Relaxed structures: Pt5Se8Te2

In Pt5Se8Te2, one Se atom in 16 (site 1 of 4) was replaced by S, Cl or Sb. All runs used one cell of 30 atoms, in which the atoms and the lattice relaxed.

Pt5Se8Te2 (P-1), relaxed in r2SCAN+D3(BJ) (our DFT code):
{"group": "P-1", "cell": {"a": 3.798, "b": 8.414, "c": 11.079, "alpha": 69.23, "beta": 80.13, "gamma": 90.0}, "sites": [["Pt", "1a", 0, 0, 0], ["Pt", "2i", 0.1972, 0.7873, 0.6056], ["Pt", "2i", 0.4, 0.6097, 0.2001], ["Se", "2i", 0.0182, 0.3122, 0.9634], ["Se", "2i", 0.182, 0.4725, 0.636], ["Se", "2i", 0.3862, 0.3003, 0.2278], ["Se", "2i", 0.4183, 0.9233, 0.1632], ["Te", "2i", 0.213, 0.1169, 0.5739]]}

Pt5Se8Te2 (P-1), relaxed in rVV10 (our DFT code):
{"group": "P-1", "cell": {"a": 3.889, "b": 8.53, "c": 11.116, "alpha": 109.63, "beta": 100.06, "gamma": 90.01}, "sites": [["Pt", "1a", 0, 0, 0], ["Pt", "2i", 0.1963, 0.7891, 0.3926], ["Pt", "2i", 0.4017, 0.6072, 0.8031], ["Se", "2i", 0.0157, 0.3134, 0.0314], ["Se", "2i", 0.181, 0.4738, 0.3627], ["Se", "2i", 0.3876, 0.295, 0.7757], ["Se", "2i", 0.4179, 0.921, 0.8351], ["Te", "2i", 0.2132, 0.1207, 0.426]]}

Pt5Se8Te2 (P-1), relaxed in BEEF-vdW (VASP):
{"group": "P-1", "cell": {"a": 3.842, "b": 8.76, "c": 11.63, "alpha": 109.69, "beta": 99.51, "gamma": 90.02}, "sites": [["Pt", "1a", 0, 0, 0], ["Pt", "2i", 0.1981, 0.6093, 0.3963], ["Pt", "2i", 0.3995, 0.189, 0.799], ["Se", "2i", 0.0218, 0.7339, 0.0439], ["Se", "2i", 0.1794, 0.8851, 0.3586], ["Se", "2i", 0.3823, 0.4606, 0.7644], ["Se", "2i", 0.4214, 0.9219, 0.8431], ["Te", "2i", 0.2154, 0.319, 0.4311]]}

S substituting for Se (site 1 of 4) in Pt5Se8Te2 (P-1), 1 in 16, relaxed in r2SCAN+D3(BJ) (our DFT code):
30
Lattice="-0.0005 7.5702 0.0004 2.9163 -0.0006 -7.901 -8.1675 -1.8924 -7.2857" pbc="T T T"
Se -4.271 0.002 -11.119
Se -4.265 3.783 -11.138
Pt -2.648 1.89 -10.612
Pt -2.653 5.679 -10.614
Te -0.897 -0.003 -10.081
Te -0.9 3.787 -10.083
Se -6.96 1.9 -9.499
Se -6.96 5.671 -9.499
Pt -5.423 0 -8.897
Pt -5.395 3.785 -8.905
Se 1.354 1.893 -8.492
Se 1.407 5.677 -8.455
Se -3.827 1.886 -8.343
Se -3.828 5.683 -8.344
Pt -8.145 -1.868 -7.292
Pt -8.145 1.868 -7.292
S -6.668 0 -6.82
Se -1.429 -0.006 -6.819
Se -1.432 3.791 -6.821
Se -6.599 3.785 -6.697
Pt 0.146 1.893 -6.28
Pt 0.161 5.677 -6.271
Se 1.725 0.012 -5.705
Se 1.725 3.771 -5.704
Te -4.366 1.886 -5.098
Te -4.367 5.685 -5.098
Pt -2.604 -0.001 -4.557
Pt -2.616 3.786 -4.562
Se -0.988 1.897 -4.043
Se -0.989 5.673 -4.041

S substituting for Se (site 1 of 4) in Pt5Se8Te2 (P-1), 1 in 16, relaxed in rVV10 (our DFT code):
30
Lattice="0.0005 7.7542 0.0008 3.0648 -0.0006 -7.9576 -8.2275 -1.9397 -7.2066" pbc="T T T"
Se -4.237 0.001 -11.163
Se -4.225 3.875 -11.19
Pt -2.582 1.935 -10.64
Pt -2.585 5.817 -10.641
Te -0.804 -0.004 -10.064
Te -0.808 3.877 -10.066
Se -7.014 1.945 -9.491
Se -7.012 5.807 -9.49
Pt -5.433 -0.002 -8.894
Pt -5.403 3.875 -8.908
Se 1.459 1.94 -8.526
Se 1.519 5.816 -8.488
Se -3.798 1.931 -8.337
Se -3.798 5.818 -8.338
Pt -8.2 -1.912 -7.211
Pt -8.199 1.91 -7.21
S -6.683 -0.002 -6.763
Se -1.367 -0.005 -6.804
Se -1.37 3.883 -6.805
Se -6.608 3.875 -6.638
Pt 0.245 1.939 -6.254
Pt 0.261 5.815 -6.246
Se 1.868 0.013 -5.689
Se 1.869 3.863 -5.688
Te -4.374 1.932 -5.097
Te -4.375 5.823 -5.096
Pt -2.587 -0.001 -4.511
Pt -2.599 3.877 -4.515
Se -0.944 1.942 -3.97
Se -0.943 5.81 -3.969

S substituting for Se (site 1 of 4) in Pt5Se8Te2 (P-1), 1 in 16, relaxed in BEEF-vdW (VASP):
30
Lattice="-0.0005 7.6568 0.0004 2.7415 -0.0006 -8.3366 -8.7002 -1.914 -8.0648" pbc="T T T"
Se -4.738 3.826 -11.958
Se -4.745 0.002 -11.934
Pt -3.094 1.912 -11.407
Pt -3.097 5.744 -11.409
Te -1.309 -0.003 -10.871
Te -1.312 3.83 -10.873
Se -7.48 1.923 -10.319
Se -7.48 5.734 -10.319
Pt -5.92 0 -9.691
Pt -5.89 3.828 -9.7
Se -4.305 1.908 -9.103
Se -4.306 5.749 -9.103
Se 1.148 1.914 -8.952
Se 1.204 5.742 -8.912
Pt -8.682 -1.889 -8.079
Pt -8.682 1.889 -8.079
S -7.187 0 -7.6
Se -7.109 3.828 -7.465
Se -1.666 -0.007 -7.268
Se -1.668 3.835 -7.27
Pt -0.069 1.914 -6.704
Pt -0.053 5.742 -6.694
Se 1.537 0.014 -6.113
Se 1.537 3.813 -6.113
Te -4.653 1.909 -5.506
Te -4.655 5.748 -5.505
Pt -2.86 -0.001 -4.964
Pt -2.869 3.829 -4.967
Se -1.213 1.918 -4.434
Se -1.213 5.738 -4.432

S substituting for Se (site 1 of 4) in Pt5Se8Te2 (P-1), 1 in 16, relaxed in HSE06+D3(BJ) (our DFT code):
30
Lattice="0.0012 7.5382 -0.0008 3.0999 0.0014 -7.5348 -7.7306 -1.8849 -6.5965" pbc="T T T"
Se -3.837 3.768 -10.451
Se -3.848 0.003 -10.426
Pt -2.254 1.883 -9.935
Pt -2.259 5.657 -9.938
Te -0.53 -0.003 -9.404
Te -0.532 3.773 -9.408
Se -6.525 1.889 -8.792
Se -6.523 5.649 -8.792
Pt -4.999 0 -8.221
Pt -4.974 3.769 -8.238
Se 1.555 1.887 -8.084
Se 1.61 5.654 -8.053
Se -3.417 1.881 -7.708
Se -3.417 5.657 -7.708
Pt -7.703 -1.859 -6.597
Pt -7.702 1.857 -6.598
Se -1.214 -0.003 -6.407
Se -1.217 3.775 -6.408
S -6.234 -0.001 -6.152
Se -6.174 3.769 -6.046
Pt 0.346 1.887 -5.893
Pt 0.361 5.654 -5.888
Se 1.908 0.012 -5.352
Se 1.91 3.76 -5.352
Te -4.116 1.875 -4.728
Te -4.117 5.663 -4.728
Pt -2.38 -0.001 -4.186
Pt -2.393 3.769 -4.191
Se -0.8 1.889 -3.679
Se -0.798 5.649 -3.68

Cl substituting for Se (site 1 of 4) in Pt5Se8Te2 (P-1), 1 in 16, relaxed in r2SCAN+D3(BJ) (our DFT code):
30
Lattice="-0.0017 7.5934 0.002 2.8979 -0.0026 -7.9061 -8.2172 -1.8983 -7.3306" pbc="T T T"
Se -4.286 3.785 -11.153
Se -4.301 0.009 -11.132
Pt -2.673 1.895 -10.604
Pt -2.688 5.694 -10.629
Te -0.915 -0.024 -10.079
Te -0.921 3.814 -10.073
Se -6.984 5.694 -9.551
Se -6.985 1.897 -9.548
Pt -5.415 -0.003 -8.951
Pt -5.436 3.795 -8.931
Se 1.284 5.701 -8.563
Se 1.328 1.9 -8.537
Se -3.862 1.894 -8.356
Se -3.869 5.696 -8.363
Se -1.481 0.007 -6.831
Se -6.714 3.796 -6.763
Se -1.483 3.79 -6.826
Cl -6.617 -0.016 -6.698
Pt 0.11 1.898 -6.313
Pt 0.097 5.697 -6.331
Se 1.679 -0.005 -5.773
Se 1.675 3.802 -5.775
Te -4.364 1.911 -5.076
Te -4.362 5.678 -5.089
Pt -2.614 -0.002 -4.557
Pt -2.604 3.797 -4.534
Se -0.983 5.702 -4.067
Se -0.98 1.889 -4.048
Pt -0.068 3.844 -0.067
Pt -0.062 7.552 -0.065

Cl substituting for Se (site 1 of 4) in Pt5Se8Te2 (P-1), 1 in 16, relaxed in rVV10 (our DFT code):
30
Lattice="-0.001 7.7785 0.0025 3.0557 -0.0029 -7.9576 -8.2716 -1.9457 -7.2344" pbc="T T T"
Se -4.264 0.005 -11.189
Se -4.256 3.882 -11.202
Pt -2.62 5.832 -10.667
Pt -2.608 1.94 -10.649
Te -0.823 -0.024 -10.074
Te -0.829 3.905 -10.066
Se -7.038 1.934 -9.502
Se -7.037 5.841 -9.503
Pt -5.413 -0.003 -8.944
Pt -5.441 3.887 -8.922
Se 1.412 5.838 -8.564
Se 1.46 1.944 -8.542
Se -3.822 1.939 -8.355
Se -3.831 5.834 -8.359
Pt 3.003 3.926 -7.996
Pt 3.007 7.738 -7.994
Se -1.402 0.006 -6.81
Se -1.403 3.882 -6.805
Se -6.708 3.886 -6.682
Cl -6.612 -0.013 -6.572
Pt 0.223 1.943 -6.268
Pt 0.21 5.834 -6.285
Se 1.834 -0.007 -5.729
Se 1.831 3.893 -5.731
Te -4.367 1.961 -5.089
Te -4.366 5.814 -5.1
Pt -2.599 -0.003 -4.518
Pt -2.588 3.889 -4.493
Se -0.938 1.935 -3.968
Se -0.943 5.84 -3.985

Cl substituting for Se (site 1 of 4) in Pt5Se8Te2 (P-1), 1 in 16, relaxed in BEEF-vdW (VASP) (doubtful: this method may have relaxed the cell to another structure than the given one):
30
Lattice="0.0404 7.704 0.0214 2.7479 -0.0067 -8.3017 -8.7286 -1.9901 -8.0418" pbc="T T T"
Se -4.673 3.81 -11.864
Se -4.744 -0.033 -11.834
Pt -3.058 1.881 -11.31
Pt -3.05 5.747 -11.314
Te -1.276 -0.061 -10.797
Te -1.271 3.825 -10.775
Se -7.433 1.91 -10.279
Se -7.424 5.755 -10.248
Pt -5.86 -0.019 -9.632
Pt -5.86 3.822 -9.621
Se -4.265 1.89 -9.022
Se 1.17 1.892 -8.967
Se 1.11 5.634 -8.994
Se -4.271 5.744 -9.01
Se -7.189 3.808 -7.442
Se -1.714 -0.029 -7.272
Cl -7.001 0.135 -7.346
Se -1.715 3.807 -7.244
Pt -0.096 1.884 -6.726
Pt -0.091 5.725 -6.736
Se 1.478 -0.064 -6.19
Se 1.496 3.801 -6.141
Te -4.622 1.924 -5.438
Te -4.613 5.747 -5.44
Pt -2.857 -0.032 -4.942
Pt -2.829 3.826 -4.898
Se -1.193 1.881 -4.426
Se -1.161 5.754 -4.433
Pt -0.07 7.618 -0.09
Pt -0.021 3.875 -0.045

Cl substituting for Se (site 1 of 4) in Pt5Se8Te2 (P-1), 1 in 16, relaxed in HSE06+D3(BJ) (our DFT code) (doubtful: this method may have relaxed the cell to another structure than the given one):
30
Lattice="-0.0372 7.5771 -0.0058 3.0668 -0.0081 -7.5533 -7.8064 -1.8483 -6.6787" pbc="T T T"
Se -3.914 0.043 -10.471
Se -3.942 3.821 -10.53
Pt -2.346 1.929 -9.98
Pt -2.363 5.7 -10.005
Te -0.599 0.004 -9.442
Te -0.621 3.823 -9.443
Se -6.61 1.9 -8.855
Se -6.615 5.7 -8.898
Pt -5.031 0.008 -8.308
Pt -5.081 3.81 -8.312
Se 1.395 5.821 -8.173
Se 1.526 1.923 -8.119
Se -3.513 1.925 -7.769
Se -3.519 5.697 -7.776
Se -1.276 0.031 -6.428
Se -1.273 3.795 -6.43
Se -6.347 3.816 -6.164
Cl -6.164 -0.137 -6.09
Pt 0.258 5.717 -5.952
Pt 0.303 1.914 -5.932
Se 1.835 3.833 -5.451
Se 1.858 0.019 -5.417
Te -4.141 1.911 -4.733
Te -4.122 5.645 -4.743
Pt -2.407 0.006 -4.202
Pt -2.402 3.784 -4.18
Se -0.807 1.888 -3.689
Se -0.841 5.693 -3.717
Pt -0.109 3.866 -0.082
Pt -0.026 -0.005 -0.041

Sb substituting for Se (site 1 of 4) in Pt5Se8Te2 (P-1), 1 in 16, relaxed in r2SCAN+D3(BJ) (our DFT code):
30
Lattice="0.0008 7.6431 0.0061 3.0073 -0.0057 -7.805 -8.1334 -1.9169 -7.0944" pbc="T T T"
Se -4.128 -0.015 -11.138
Se -4.188 3.823 -10.981
Pt -2.566 1.906 -10.504
Pt -2.554 5.722 -10.493
Te -0.831 -0.006 -9.916
Te -0.825 3.81 -9.901
Se -6.897 1.878 -9.226
Se -6.899 5.754 -9.225
Pt -5.307 -0.007 -8.749
Pt -5.337 3.816 -8.732
Se 1.31 5.727 -8.418
Se -3.752 1.897 -8.255
Se 1.488 1.906 -8.313
Se -3.749 5.732 -8.25
Pt 2.987 3.844 -7.762
Pt 2.988 7.609 -7.759
Se -1.37 0.008 -6.69
Se -1.372 3.806 -6.677
Se -6.585 3.815 -6.528
Sb -6.507 -0.009 -6.376
Pt 0.181 5.728 -6.156
Pt 0.215 1.905 -6.141
Se 1.756 -0.031 -5.591
Se 1.755 3.84 -5.587
Te -4.283 1.911 -5.014
Te -4.28 5.726 -5.018
Pt -2.557 -0.004 -4.452
Pt -2.538 3.817 -4.438
Se -0.948 1.897 -3.912
Se -0.946 5.736 -3.904

Sb substituting for Se (site 1 of 4) in Pt5Se8Te2 (P-1), 1 in 16, relaxed in rVV10 (our DFT code):
30
Lattice="0.0005 7.8153 0.0072 3.0994 -0.007 -7.9428 -8.2786 -1.9607 -7.1799" pbc="T T T"
Se -4.176 -0.016 -11.322
Se -4.24 3.908 -11.178
Pt -2.581 1.948 -10.668
Pt -2.57 5.849 -10.66
Te -0.814 -0.01 -10.048
Te -0.811 3.896 -10.034
Se -7.034 1.921 -9.391
Se -7.036 5.883 -9.39
Pt -5.404 -0.007 -8.902
Pt -5.433 3.901 -8.886
Se 1.348 5.855 -8.555
Se 1.527 1.947 -8.457
Se -3.811 1.939 -8.385
Se -3.81 5.861 -8.381
Pt 3.07 3.929 -7.918
Pt 3.07 7.78 -7.916
Se -1.371 0.007 -6.77
Se -1.372 3.892 -6.76
Se -6.702 3.901 -6.63
Sb -6.629 -0.01 -6.48
Pt 0.254 1.947 -6.216
Pt 0.22 5.856 -6.231
Se 1.842 -0.033 -5.676
Se 1.841 3.925 -5.672
Te -4.335 1.958 -5.077
Te -4.334 5.849 -5.083
Pt -2.582 -0.005 -4.484
Pt -2.561 3.902 -4.471
Se -0.933 1.939 -3.93
Se -0.935 5.863 -3.922

Sb substituting for Se (site 1 of 4) in Pt5Se8Te2 (P-1), 1 in 16, relaxed in BEEF-vdW (VASP):
30
Lattice="0.0002 7.7608 0.0033 2.9547 -0.003 -8.0855 -8.4809 -1.9429 -7.5373" pbc="T T T"
Se -4.406 -0.013 -11.647
Se -4.47 3.886 -11.483
Pt -2.818 1.939 -10.999
Pt -2.806 5.814 -10.992
Te -1.056 -0.003 -10.404
Te -1.05 3.874 -10.389
Se -7.221 1.909 -9.691
Se -7.224 5.849 -9.69
Pt -5.602 -0.003 -9.209
Pt -5.636 3.879 -9.195
Se -4.022 1.933 -8.711
Se -4.019 5.823 -8.709
Se 1.214 5.818 -8.717
Se 1.421 1.937 -8.596
Pt 2.937 3.906 -8.034
Pt 2.937 7.729 -8.034
Se -1.491 0.011 -6.963
Se -6.907 3.878 -6.954
Se -1.492 3.865 -6.956
Sb -6.826 -0.005 -6.804
Pt 0.117 1.937 -6.395
Pt 0.08 5.818 -6.417
Se 1.679 -0.031 -5.832
Se 1.678 3.904 -5.831
Te -4.462 1.943 -5.266
Te -4.457 5.814 -5.271
Pt -2.711 -0.001 -4.694
Pt -2.694 3.877 -4.685
Se -1.075 1.93 -4.139
Se -1.073 5.826 -4.133

Sb substituting for Se (site 1 of 4) in Pt5Se8Te2 (P-1), 1 in 16, relaxed in HSE06+D3(BJ) (our DFT code):
30
Lattice="0.0018 7.5865 0.0064 3.1206 -0.0058 -7.5292 -7.8033 -1.9044 -6.5985" pbc="T T T"
Se -3.809 -0.016 -10.604
Se -3.876 3.793 -10.459
Pt -2.282 1.894 -9.981
Pt -2.268 5.675 -9.969
Te -0.57 -0.005 -9.409
Te -0.561 3.777 -9.393
Se -6.571 1.867 -8.733
Se -6.574 5.706 -8.731
Pt -4.999 -0.008 -8.275
Pt -5.028 3.786 -8.238
Se 1.445 5.685 -8.112
Se 1.598 1.892 -8.029
Se -3.463 1.879 -7.763
Se -3.46 5.689 -7.759
Pt 3.086 3.822 -7.512
Pt 3.087 7.546 -7.509
Se -1.225 0.005 -6.39
Se -1.226 3.781 -6.377
Se -6.273 3.784 -6.063
Sb -6.219 -0.011 -5.939
Pt 0.348 1.891 -5.868
Pt 0.319 5.685 -5.874
Se 1.882 -0.026 -5.346
Se 1.882 3.805 -5.342
Te -4.091 1.901 -4.723
Te -4.087 5.68 -4.723
Pt -2.387 -0.004 -4.174
Pt -2.366 3.787 -4.159
Se -0.8 1.882 -3.652
Se -0.803 5.692 -3.64
